Relaxed structures: AgAlS2

In AgAlS2, one Al atom in 8 was replaced by V, Pd or Ir. All runs used one cell of 32 atoms, in which the atoms and the lattice relaxed.

AgAlS2 (I-42d), relaxed in r2SCAN+D3(BJ)-ATM:
{"group": "I-42d", "cell": {"a": 5.709, "c": 10.296}, "sites": [["Ag", "4a", 0, 0, 0], ["Al", "4b", 0, 0, 0.5], ["S", "8d", 0.2056, 0.25, 0.625]]}

V substituting for Al in AgAlS2 (I-42d), 1 in 8, spin-polarized, relaxed in r2SCAN:
{"group": "I-4", "cell": {"a": 8.095, "c": 20.813}, "sites": [["Ag", "4e", 0, 0, 0.2496], ["Ag", "4f", 0, 0.5, 0.5025], ["Ag", "8g", 0.2451, 0.2525, 0.8741], ["Al", "2a", 0, 0, 0], ["Al", "2b", 0, 0, 0.5], ["Al", "2c", 0, 0.5, 0.25], ["Al", "8g", 0.2455, 0.253, 0.1239], ["S", "8g", 0.0184, 0.2295, 0.0616], ["S", "8g", 0.0206, 0.7271, 0.3128], ["S", "8g", 0.0246, 0.226, 0.5628], ["S", "8g", 0.0265, 0.7319, 0.8135], ["V", "2d", 0, 0.5, 0.75]]}

V substituting for Al in AgAlS2 (I-42d), 1 in 8, spin-polarized, relaxed in PBEsol:
{"group": "I-4", "cell": {"a": 7.946, "c": 20.981}, "sites": [["Ag", "4e", 0, 0, 0.2485], ["Ag", "4f", 0, 0.5, 0.5021], ["Ag", "8g", 0.2445, 0.2513, 0.8739], ["Al", "2a", 0, 0, 0], ["Al", "2b", 0, 0, 0.5], ["Al", "2c", 0, 0.5, 0.25], ["Al", "8g", 0.2464, 0.2527, 0.1242], ["S", "8g", 0.0149, 0.2332, 0.0618], ["S", "8g", 0.0166, 0.7317, 0.3126], ["S", "8g", 0.0198, 0.2301, 0.563], ["S", "8g", 0.0228, 0.7328, 0.8127], ["V", "2d", 0, 0.5, 0.75]]}

V substituting for Al in AgAlS2 (I-42d), 1 in 8, spin-polarized, relaxed in r2SCAN+D3(BJ)-ATM:
{"group": "I-4", "cell": {"a": 8.064, "c": 20.717}, "sites": [["Ag", "4e", 0, 0, 0.2498], ["Ag", "4f", 0, 0.5, 0.5025], ["Ag", "8g", 0.2447, 0.2528, 0.8741], ["Al", "2a", 0, 0, 0], ["Al", "2b", 0, 0, 0.5], ["Al", "2c", 0, 0.5, 0.25], ["Al", "8g", 0.2453, 0.2531, 0.1239], ["S", "8g", 0.0178, 0.2299, 0.0616], ["S", "8g", 0.02, 0.7273, 0.3129], ["S", "8g", 0.0243, 0.2264, 0.5629], ["S", "8g", 0.0264, 0.7324, 0.8134], ["V", "2d", 0, 0.5, 0.75]]}

Pd substituting for Al in AgAlS2 (I-42d), 1 in 8, spin-polarized, relaxed in r2SCAN:
{"group": "I-4", "cell": {"a": 8.084, "c": 20.898}, "sites": [["Ag", "4e", 0, 0, 0.2462], ["Ag", "4f", 0, 0.5, 0.5045], ["Ag", "8g", 0.2475, 0.7493, 0.1242], ["Al", "2a", 0, 0, 0], ["Al", "2b", 0, 0, 0.5], ["Al", "2c", 0, 0.5, 0.25], ["Al", "8g", 0.2463, 0.2508, 0.1243], ["Pd", "2d", 0, 0.5, 0.75], ["S", "8g", 0.0202, 0.7362, 0.8164], ["S", "8g", 0.0207, 0.2313, 0.0604], ["S", "8g", 0.0228, 0.7285, 0.3122], ["S", "8g", 0.0235, 0.2251, 0.5633]]}

Pd substituting for Al in AgAlS2 (I-42d), 1 in 8, spin-polarized, relaxed in PBEsol (doubtful):
{"group": "I-4", "cell": {"a": 7.929, "c": 21.086}, "sites": [["Ag", "4e", 0, 0, 0.2437], ["Ag", "4f", 0, 0.5, 0.5042], ["Ag", "8g", 0.2447, 0.7469, 0.1235], ["Al", "2a", 0, 0, 0], ["Al", "2b", 0, 0, 0.5], ["Al", "2c", 0, 0.5, 0.25], ["Al", "8g", 0.2474, 0.2483, 0.1253], ["Pd", "2d", 0, 0.5, 0.75], ["S", "8g", 0.0129, 0.7369, 0.8153], ["S", "8g", 0.0185, 0.2291, 0.5637], ["S", "8g", 0.0193, 0.2355, 0.0603], ["S", "8g", 0.0197, 0.7342, 0.3115]]}

Pd substituting for Al in AgAlS2 (I-42d), 1 in 8, spin-polarized, relaxed in r2SCAN+D3(BJ)-ATM:
{"group": "I-4", "cell": {"a": 8.054, "c": 20.798}, "sites": [["Ag", "4e", 0, 0, 0.2465], ["Ag", "4f", 0, 0.5, 0.5047], ["Ag", "8g", 0.2472, 0.749, 0.1242], ["Al", "2a", 0, 0, 0], ["Al", "2b", 0, 0, 0.5], ["Al", "2c", 0, 0.5, 0.25], ["Al", "8g", 0.2464, 0.2507, 0.1243], ["Pd", "2d", 0, 0.5, 0.75], ["S", "8g", 0.0196, 0.7366, 0.8164], ["S", "8g", 0.0205, 0.2318, 0.0604], ["S", "8g", 0.0226, 0.7289, 0.3121], ["S", "8g", 0.023, 0.2254, 0.5634]]}

Ir substituting for Al in AgAlS2 (I-42d), 1 in 8, spin-polarized, relaxed in r2SCAN:
{"group": "I-4", "cell": {"a": 8.047, "c": 21.001}, "sites": [["Ag", "4e", 0, 0, 0.2421], ["Ag", "4f", 0, 0.5, 0.5021], ["Ag", "8g", 0.2429, 0.2539, 0.3754], ["Al", "2a", 0, 0, 0], ["Al", "2b", 0, 0, 0.5], ["Al", "2c", 0, 0.5, 0.25], ["Al", "8g", 0.2494, 0.7496, 0.8757], ["Ir", "2d", 0, 0.5, 0.75], ["S", "8g", 0.0167, 0.7275, 0.816], ["S", "8g", 0.0208, 0.2264, 0.5628], ["S", "8g", 0.0229, 0.2294, 0.0615], ["S", "8g", 0.0262, 0.7309, 0.3109]]}

Ir substituting for Al in AgAlS2 (I-42d), 1 in 8, spin-polarized, relaxed in PBEsol:
{"group": "I-4", "cell": {"a": 7.933, "c": 21.014}, "sites": [["Ag", "4e", 0, 0, 0.2435], ["Ag", "4f", 0, 0.5, 0.5027], ["Ag", "8g", 0.2449, 0.7468, 0.1244], ["Al", "2a", 0, 0, 0], ["Al", "2b", 0, 0, 0.5], ["Al", "2c", 0, 0.5, 0.25], ["Al", "8g", 0.2492, 0.7501, 0.8748], ["Ir", "2d", 0, 0.5, 0.75], ["S", "8g", 0.0138, 0.7312, 0.8139], ["S", "8g", 0.0171, 0.23, 0.5633], ["S", "8g", 0.0198, 0.2337, 0.0614], ["S", "8g", 0.0201, 0.7346, 0.3112]]}

Ir substituting for Al in AgAlS2 (I-42d), 1 in 8, spin-polarized, relaxed in r2SCAN+D3(BJ)-ATM:
{"group": "I-4", "cell": {"a": 8.015, "c": 20.912}, "sites": [["Ag", "4e", 0, 0, 0.242], ["Ag", "4f", 0, 0.5, 0.5022], ["Ag", "8g", 0.242, 0.2543, 0.3755], ["Al", "2a", 0, 0, 0], ["Al", "2b", 0, 0, 0.5], ["Al", "2c", 0, 0.5, 0.25], ["Al", "8g", 0.2492, 0.7495, 0.8757], ["Ir", "2d", 0, 0.5, 0.75], ["S", "8g", 0.0158, 0.7278, 0.8162], ["S", "8g", 0.0202, 0.2267, 0.5628], ["S", "8g", 0.0228, 0.2299, 0.0615], ["S", "8g", 0.0262, 0.7315, 0.3108]]}
